Orthorhombic PbSnTeS from first principles

This crystal was derived from PbCdS2 (Pmm2; itself made from PbS by substitution) by replacing Cd by Sn, then replacing 50% of the S by Te in an ordered pattern.

Method
r2SCAN: meta-GGA DFT (our DFT code), gave the structure
PBEsol: plane-wave DFT (our DFT code), relaxed for itself
SevenNet-0: machine-learned potential, relaxed for itself
MS1: meta-GGA DFT (VASP), relaxed for itself

Computing times, on virtual CPUs of a shared AMD EPYC server
Method | k-points | One run
r2SCAN (our DFT code) | 4×4×4 | 53 s on 1 CPU
r2SCAN (GPAW) | 4×4×4 | not given
PBEsol (our DFT code) | 4×4×4 | 25 s on 1 CPU
MS1 (VASP) | 4×4×4 | not given
SCAN (GPAW) | 4×4×4 | not given
HSE06 (PySCF) | 2×2×2 | not given
HSE12s (VASP) | 2×2×2 | not given
SevenNet-0 | n/a | under 1 s on 1 CPU
One run is the wall time to compute the 8-atom cell from scratch, at fixed geometry with those k-points, plus any analysis of its bands, orbitals and charges, which differs between methods.

A machine-learned potential finds that this structure, once disturbed, distorts and gains at least 50 meV per atom. The formation energy's elemental references include the S8 molecule. MS1 is a meta-GGA “made simple”, with one fitted parameter.

Properties
Formation energy (eV/atom): r2SCAN gives −0.368, PBEsol gives −0.328, SevenNet-0 gives −0.339, MS1 gives −0.269
Volume per atom (Å³): r2SCAN gives 29.88, PBEsol gives 28.74, SevenNet-0 gives 30.35, MS1 gives 29.46
Bulk modulus (GPa): PBEsol gives 52, SevenNet-0 gives 41
Shear modulus (GPa): PBEsol gives 29, SevenNet-0 gives 16
Debye temperature from elasticity (K): PBEsol gives 221, SevenNet-0 gives 166

It has no band gap in r2SCAN.

Stability
The polar vibrations of monochalcogenides of Ge, Sn or Pb are sensitive to the pseudopotential, the basis and, with a narrow gap or none, the k-mesh. Under one functional, two programs can differ on them by tens of cm⁻¹, and even on whether the cell is stable, so a difference between methods needn't come from the functional. At 0 K, PBEsol finds it unstable, with imaginary vibration at the zone centre (down to 120i cm⁻¹).

Structure
The crystal is orthorhombic, Pmmm (No. 47), with a = 6.202 Å, b = 6.202 Å, c = 6.215 Å. Its sites are Te 1c (0, 0, 1/2), 1h (1/2, 1/2, 1/2); S 1e (0, 1/2, 0), 1b (1/2, 0, 0); Sn 1d (1/2, 0, 1/2), 1f (1/2, 1/2, 0); Pb 1g (0, 1/2, 1/2), 1a (0, 0, 0).